Relaxed structures: AuCu6Sn5

In AuCu6Sn5, one Cu atom in 18 (site 1 of 3) was replaced by Mn, Pd or Pt. All runs used one cell of 36 atoms, in which the atoms and the lattice relaxed.

AuCu6Sn5 (P-6m2), relaxed in HSE06:
{"group": "P-6m2", "cell": {"a": 4.098, "c": 15.314}, "sites": [["Au", "1d", "1/3", "2/3", 0.5], ["Cu", "2g", 0, 0, 0.0847], ["Cu", "2g", 0, 0, 0.2518], ["Cu", "2g", 0, 0, 0.4181], ["Sn", "1e", "2/3", "1/3", 0], ["Sn", "2h", "1/3", "2/3", 0.1713], ["Sn", "2i", "2/3", "1/3", 0.3429]]}

Mn substituting for Cu (site 1 of 3) in AuCu6Sn5 (P-6m2), 1 in 18, spin-polarized, relaxed in r2SCAN:
{"group": "P31m", "cell": {"a": 7.089, "c": 15.181}, "sites": [["Au", "3c", 0, 0.6658, 0.4993], ["Cu", "1a", 0, 0, 0.0873], ["Cu", "1a", 0, 0, 0.2534], ["Cu", "1a", 0, 0, 0.4183], ["Cu", "1a", 0, 0, 0.5801], ["Cu", "1a", 0, 0, 0.745], ["Cu", "2b", "1/3", "2/3", 0.0856], ["Cu", "2b", "1/3", "2/3", 0.2529], ["Cu", "2b", "1/3", "2/3", 0.4185], ["Cu", "2b", "1/3", "2/3", 0.581], ["Cu", "2b", "1/3", "2/3", 0.7468], ["Cu", "2b", "1/3", "2/3", 0.9153], ["Mn", "1a", 0, 0, 0.9153], ["Sn", "3c", 0, 0.3338, 0.3442], ["Sn", "3c", 0, 0.3341, 0.6559], ["Sn", "3c", 0, 0.3364, 0.0026], ["Sn", "3c", 0, 0.6632, 0.8263], ["Sn", "3c", 0, 0.666, 0.1717]]}

Mn substituting for Cu (site 1 of 3) in AuCu6Sn5 (P-6m2), 1 in 18, spin-polarized, relaxed in PBEsol:
{"group": "P31m", "cell": {"a": 7.056, "c": 14.986}, "sites": [["Au", "3c", 0, 0.6661, 0.5], ["Cu", "1a", 0, 0, 0.0866], ["Cu", "1a", 0, 0, 0.2533], ["Cu", "1a", 0, 0, 0.4187], ["Cu", "1a", 0, 0, 0.5802], ["Cu", "1a", 0, 0, 0.7452], ["Cu", "2b", "1/3", "2/3", 0.0844], ["Cu", "2b", "1/3", "2/3", 0.2529], ["Cu", "2b", "1/3", "2/3", 0.419], ["Cu", "2b", "1/3", "2/3", 0.5813], ["Cu", "2b", "1/3", "2/3", 0.7477], ["Cu", "2b", "1/3", "2/3", 0.9152], ["Mn", "1a", 0, 0, 0.9147], ["Sn", "3c", 0, 0.3311, 0], ["Sn", "3c", 0, 0.3336, 0.3451], ["Sn", "3c", 0, 0.334, 0.6548], ["Sn", "3c", 0, 0.6659, 0.1715], ["Sn", "3c", 0, 0.6678, 0.8288]]}

Mn substituting for Cu (site 1 of 3) in AuCu6Sn5 (P-6m2), 1 in 18, spin-polarized, relaxed in r2SCAN+rVV10:
{"group": "P31m", "cell": {"a": 7.055, "c": 15.098}, "sites": [["Au", "3c", 0, 0.6659, 0.4994], ["Cu", "1a", 0, 0, 0.0872], ["Cu", "1a", 0, 0, 0.2535], ["Cu", "1a", 0, 0, 0.4184], ["Cu", "1a", 0, 0, 0.58], ["Cu", "1a", 0, 0, 0.745], ["Cu", "2b", "1/3", "2/3", 0.0855], ["Cu", "2b", "1/3", "2/3", 0.253], ["Cu", "2b", "1/3", "2/3", 0.4186], ["Cu", "2b", "1/3", "2/3", 0.581], ["Cu", "2b", "1/3", "2/3", 0.7467], ["Cu", "2b", "1/3", "2/3", 0.9153], ["Mn", "1a", 0, 0, 0.9153], ["Sn", "3c", 0, 0.3338, 0.3443], ["Sn", "3c", 0, 0.334, 0.6558], ["Sn", "3c", 0, 0.3361, 0.0023], ["Sn", "3c", 0, 0.6634, 0.8266], ["Sn", "3c", 0, 0.666, 0.1716]]}

Mn substituting for Cu (site 1 of 3) in AuCu6Sn5 (P-6m2), 1 in 18, spin-polarized, relaxed in HSE06:
{"group": "P31m", "cell": {"a": 7.134, "c": 15.346}, "sites": [["Au", "3c", 0, 0.666, 0.4987], ["Cu", "1a", 0, 0, 0.0869], ["Cu", "1a", 0, 0, 0.2531], ["Cu", "1a", 0, 0, 0.4182], ["Cu", "1a", 0, 0, 0.5804], ["Cu", "1a", 0, 0, 0.7455], ["Cu", "2b", "1/3", "2/3", 0.0871], ["Cu", "2b", "1/3", "2/3", 0.2533], ["Cu", "2b", "1/3", "2/3", 0.4184], ["Cu", "2b", "1/3", "2/3", 0.5806], ["Cu", "2b", "1/3", "2/3", 0.7456], ["Cu", "2b", "1/3", "2/3", 0.9151], ["Mn", "1a", 0, 0, 0.9154], ["Sn", "3c", 0, 0.3337, 0.345], ["Sn", "3c", 0, 0.3343, 0.6559], ["Sn", "3c", 0, 0.342, 0.0049], ["Sn", "3c", 0, 0.6586, 0.8236], ["Sn", "3c", 0, 0.6659, 0.172]]}

Pd substituting for Cu (site 1 of 3) in AuCu6Sn5 (P-6m2), 1 in 18, relaxed in r2SCAN:
{"group": "P31m", "cell": {"a": 7.071, "c": 15.238}, "sites": [["Au", "3c", 0, 0.6659, 0.4996], ["Cu", "1a", 0, 0, 0.0893], ["Cu", "1a", 0, 0, 0.2536], ["Cu", "1a", 0, 0, 0.4186], ["Cu", "1a", 0, 0, 0.5804], ["Cu", "1a", 0, 0, 0.7428], ["Cu", "2b", "1/3", "2/3", 0.0849], ["Cu", "2b", "1/3", "2/3", 0.253], ["Cu", "2b", "1/3", "2/3", 0.4185], ["Cu", "2b", "1/3", "2/3", 0.5813], ["Cu", "2b", "1/3", "2/3", 0.7473], ["Cu", "2b", "1/3", "2/3", 0.9151], ["Pd", "1a", 0, 0, 0.9155], ["Sn", "3c", 0, 0.3339, 0.3441], ["Sn", "3c", 0, 0.3342, 0.6561], ["Sn", "3c", 0, 0.3355, 0.0009], ["Sn", "3c", 0, 0.6648, 0.8275], ["Sn", "3c", 0, 0.6654, 0.1717]]}

Pd substituting for Cu (site 1 of 3) in AuCu6Sn5 (P-6m2), 1 in 18, relaxed in PBEsol:
{"group": "P31m", "cell": {"a": 7.042, "c": 15.088}, "sites": [["Au", "3c", 0, 0.6659, 0.4996], ["Cu", "1a", 0, 0, 0.0894], ["Cu", "1a", 0, 0, 0.2539], ["Cu", "1a", 0, 0, 0.4189], ["Cu", "1a", 0, 0, 0.5799], ["Cu", "1a", 0, 0, 0.7426], ["Cu", "2b", "1/3", "2/3", 0.0851], ["Cu", "2b", "1/3", "2/3", 0.2532], ["Cu", "2b", "1/3", "2/3", 0.4188], ["Cu", "2b", "1/3", "2/3", 0.5809], ["Cu", "2b", "1/3", "2/3", 0.7469], ["Cu", "2b", "1/3", "2/3", 0.915], ["Pd", "1a", 0, 0, 0.9154], ["Sn", "3c", 0, 0.3339, 0.3453], ["Sn", "3c", 0, 0.3341, 0.6545], ["Sn", "3c", 0, 0.3355, 0.0011], ["Sn", "3c", 0, 0.6648, 0.8274], ["Sn", "3c", 0, 0.6654, 0.1721]]}

Pd substituting for Cu (site 1 of 3) in AuCu6Sn5 (P-6m2), 1 in 18, relaxed in r2SCAN+rVV10:
{"group": "P31m", "cell": {"a": 7.038, "c": 15.152}, "sites": [["Au", "3c", 0, 0.6659, 0.4996], ["Cu", "1a", 0, 0, 0.0893], ["Cu", "1a", 0, 0, 0.2537], ["Cu", "1a", 0, 0, 0.4187], ["Cu", "1a", 0, 0, 0.5803], ["Cu", "1a", 0, 0, 0.7428], ["Cu", "2b", "1/3", "2/3", 0.085], ["Cu", "2b", "1/3", "2/3", 0.2531], ["Cu", "2b", "1/3", "2/3", 0.4185], ["Cu", "2b", "1/3", "2/3", 0.5812], ["Cu", "2b", "1/3", "2/3", 0.7471], ["Cu", "2b", "1/3", "2/3", 0.9151], ["Pd", "1a", 0, 0, 0.9155], ["Sn", "3c", 0, 0.3338, 0.3442], ["Sn", "3c", 0, 0.3342, 0.6559], ["Sn", "3c", 0, 0.3357, 0.0011], ["Sn", "3c", 0, 0.6646, 0.8274], ["Sn", "3c", 0, 0.6654, 0.1718]]}

Pd substituting for Cu (site 1 of 3) in AuCu6Sn5 (P-6m2), 1 in 18, relaxed in HSE06:
{"group": "P31m", "cell": {"a": 7.099, "c": 15.378}, "sites": [["Au", "3c", 0, 0.6657, 0.4997], ["Cu", "1a", 0, 0, 0.0889], ["Cu", "1a", 0, 0, 0.2529], ["Cu", "1a", 0, 0, 0.4184], ["Cu", "1a", 0, 0, 0.5809], ["Cu", "1a", 0, 0, 0.7437], ["Cu", "2b", "1/3", "2/3", 0.0845], ["Cu", "2b", "1/3", "2/3", 0.2523], ["Cu", "2b", "1/3", "2/3", 0.418], ["Cu", "2b", "1/3", "2/3", 0.5816], ["Cu", "2b", "1/3", "2/3", 0.7481], ["Cu", "2b", "1/3", "2/3", 0.9153], ["Pd", "1a", 0, 0, 0.9157], ["Sn", "3c", 0, 0.3339, 0.0006], ["Sn", "3c", 0, 0.334, 0.3434], ["Sn", "3c", 0, 0.3344, 0.6566], ["Sn", "3c", 0, 0.6652, 0.1715], ["Sn", "3c", 0, 0.6663, 0.8282]]}

Pt substituting for Cu (site 1 of 3) in AuCu6Sn5 (P-6m2), 1 in 18, relaxed in r2SCAN:
{"group": "P31m", "cell": {"a": 7.078, "c": 15.22}, "sites": [["Au", "3c", 0, 0.6659, 0.4998], ["Cu", "1a", 0, 0, 0.0894], ["Cu", "1a", 0, 0, 0.2535], ["Cu", "1a", 0, 0, 0.4187], ["Cu", "1a", 0, 0, 0.5804], ["Cu", "1a", 0, 0, 0.7426], ["Cu", "2b", "1/3", "2/3", 0.0848], ["Cu", "2b", "1/3", "2/3", 0.253], ["Cu", "2b", "1/3", "2/3", 0.4184], ["Cu", "2b", "1/3", "2/3", 0.5813], ["Cu", "2b", "1/3", "2/3", 0.7474], ["Cu", "2b", "1/3", "2/3", 0.9152], ["Pt", "1a", 0, 0, 0.9153], ["Sn", "3c", 0, 0.3339, 0.3441], ["Sn", "3c", 0, 0.3341, 0.6553], ["Sn", "3c", 0, 0.3362, 0.0008], ["Sn", "3c", 0, 0.6639, 0.8277], ["Sn", "3c", 0, 0.6654, 0.1723]]}

Pt substituting for Cu (site 1 of 3) in AuCu6Sn5 (P-6m2), 1 in 18, relaxed in PBEsol:
{"group": "P31m", "cell": {"a": 7.049, "c": 15.076}, "sites": [["Au", "3c", 0, 0.6659, 0.4997], ["Cu", "1a", 0, 0, 0.0895], ["Cu", "1a", 0, 0, 0.2539], ["Cu", "1a", 0, 0, 0.419], ["Cu", "1a", 0, 0, 0.58], ["Cu", "1a", 0, 0, 0.7423], ["Cu", "2b", "1/3", "2/3", 0.0851], ["Cu", "2b", "1/3", "2/3", 0.2533], ["Cu", "2b", "1/3", "2/3", 0.4188], ["Cu", "2b", "1/3", "2/3", 0.5808], ["Cu", "2b", "1/3", "2/3", 0.7469], ["Cu", "2b", "1/3", "2/3", 0.9151], ["Pt", "1a", 0, 0, 0.9152], ["Sn", "3c", 0, 0.3339, 0.3455], ["Sn", "3c", 0, 0.334, 0.6537], ["Sn", "3c", 0, 0.3366, 0.0011], ["Sn", "3c", 0, 0.6636, 0.8274], ["Sn", "3c", 0, 0.6655, 0.1725]]}

Pt substituting for Cu (site 1 of 3) in AuCu6Sn5 (P-6m2), 1 in 18, relaxed in r2SCAN+rVV10:
{"group": "P31m", "cell": {"a": 7.045, "c": 15.136}, "sites": [["Au", "3c", 0, 0.6659, 0.4998], ["Cu", "1a", 0, 0, 0.0895], ["Cu", "1a", 0, 0, 0.2536], ["Cu", "1a", 0, 0, 0.4188], ["Cu", "1a", 0, 0, 0.5803], ["Cu", "1a", 0, 0, 0.7425], ["Cu", "2b", "1/3", "2/3", 0.0849], ["Cu", "2b", "1/3", "2/3", 0.2531], ["Cu", "2b", "1/3", "2/3", 0.4185], ["Cu", "2b", "1/3", "2/3", 0.5811], ["Cu", "2b", "1/3", "2/3", 0.7472], ["Cu", "2b", "1/3", "2/3", 0.9152], ["Pt", "1a", 0, 0, 0.9153], ["Sn", "3c", 0, 0.3339, 0.3443], ["Sn", "3c", 0, 0.3341, 0.6551], ["Sn", "3c", 0, 0.3365, 0.001], ["Sn", "3c", 0, 0.6636, 0.8277], ["Sn", "3c", 0, 0.6654, 0.1722]]}

Pt substituting for Cu (site 1 of 3) in AuCu6Sn5 (P-6m2), 1 in 18, relaxed in HSE06:
{"group": "P31m", "cell": {"a": 7.106, "c": 15.359}, "sites": [["Au", "3c", 0, 0.6659, 0.4999], ["Cu", "1a", 0, 0, 0.089], ["Cu", "1a", 0, 0, 0.2528], ["Cu", "1a", 0, 0, 0.4185], ["Cu", "1a", 0, 0, 0.581], ["Cu", "1a", 0, 0, 0.7435], ["Cu", "2b", "1/3", "2/3", 0.0844], ["Cu", "2b", "1/3", "2/3", 0.2523], ["Cu", "2b", "1/3", "2/3", 0.418], ["Cu", "2b", "1/3", "2/3", 0.5816], ["Cu", "2b", "1/3", "2/3", 0.7482], ["Cu", "2b", "1/3", "2/3", 0.9154], ["Pt", "1a", 0, 0, 0.9156], ["Sn", "3c", 0, 0.3339, 0.3434], ["Sn", "3c", 0, 0.3341, 0.6557], ["Sn", "3c", 0, 0.3344, 0.0003], ["Sn", "3c", 0, 0.6652, 0.1721], ["Sn", "3c", 0, 0.6657, 0.8286]]}
